Relaxed structures: AlBN2

Films of AlBN2 with (11-20) faces were cut to different thicknesses. Each has the bulk's composition, and bare surfaces. The in-plane lattice was held at the bulk's, and all atoms relaxed.

The (11-20) surface of AlBN2 (P3m1), 4.3 Å film, relaxed in PBE (Quantum ESPRESSO):
12
Lattice="4.6875 0 0 0 4.9733 0 0 0 15.8702" pbc="T T F"
N 3.177 4.167 6.398
Al 2.293 2.592 6.499
N 0.477 2.566 6.66
B 4.522 3.914 6.814
N 3.072 1.689 7.935
B 4.635 1.702 7.935
N 0.458 4.951 7.935
Al 2.397 4.967 7.935
B 4.522 3.914 9.056
N 0.477 2.566 9.21
Al 2.293 2.592 9.371
N 3.177 4.167 9.472

The (11-20) surface of AlBN2 (P3m1), 5.7 Å film, relaxed in PBE (Quantum ESPRESSO):
16
Lattice="4.6875 0 0 0 4.9733 0 0 0 17.3053" pbc="T T F"
N 3.156 4.108 6.315
Al 2.274 2.567 6.481
N 0.492 2.65 6.748
B 4.528 3.998 6.768
N 0.534 0.174 7.35
B 4.543 1.494 7.356
N 3.107 1.63 7.835
Al 2.367 4.929 7.777
Al 2.367 2.443 9.529
N 3.107 4.117 9.471
B 4.543 3.98 9.949
N 0.534 2.661 9.956
B 4.528 1.512 10.537
N 0.492 0.163 10.558
Al 2.274 0.08 10.824
N 3.156 1.622 10.99

The (11-20) surface of AlBN2 (P3m1), 7.2 Å film, relaxed in PBE (Quantum ESPRESSO):
20
Lattice="4.6875 0 0 0 4.9733 0 0 0 18.7404" pbc="T T F"
N 3.22 4.15 6.364
Al 2.318 2.594 6.491
N 0.544 2.618 6.84
B 4.529 3.938 6.922
Al 2.357 4.954 7.823
N 3.071 1.657 7.864
B 4.615 1.685 7.984
N 0.433 4.961 7.983
N 0.393 2.406 9.37
Al 2.31 2.464 9.37
N 3.042 4.16 9.37
B 4.582 4.166 9.37
B 4.615 1.685 10.756
N 0.433 4.961 10.758
N 3.071 1.657 10.876
Al 2.357 4.954 10.917
B 4.529 3.938 11.819
N 0.544 2.618 11.901
Al 2.318 2.594 12.249
N 3.22 4.15 12.376

The (11-20) surface of AlBN2 (P3m1), 8.6 Å film, relaxed in PBE (Quantum ESPRESSO):
24
Lattice="4.6875 0 0 0 4.9733 0 0 0 20.1755" pbc="T T F"
N 3.247 4.149 6.354
Al 2.339 2.598 6.491
N 0.578 2.642 6.904
B 4.549 3.961 6.945
Al 2.362 4.952 7.799
N 3.088 1.65 7.853
N 0.445 0.021 7.976
B 4.625 1.667 7.996
Al 2.298 2.46 9.34
N 3.025 4.145 9.342
N 0.388 2.427 9.447
B 4.555 4.143 9.439
B 4.555 1.656 10.736
N 0.388 4.914 10.729
N 3.025 1.658 10.833
Al 2.298 4.947 10.836
N 0.445 2.508 12.199
B 4.625 4.153 12.18
N 3.088 4.136 12.322
Al 2.362 2.465 12.376
B 4.549 1.474 13.231
N 0.578 0.155 13.272
Al 2.339 0.111 13.684
N 3.247 1.662 13.822
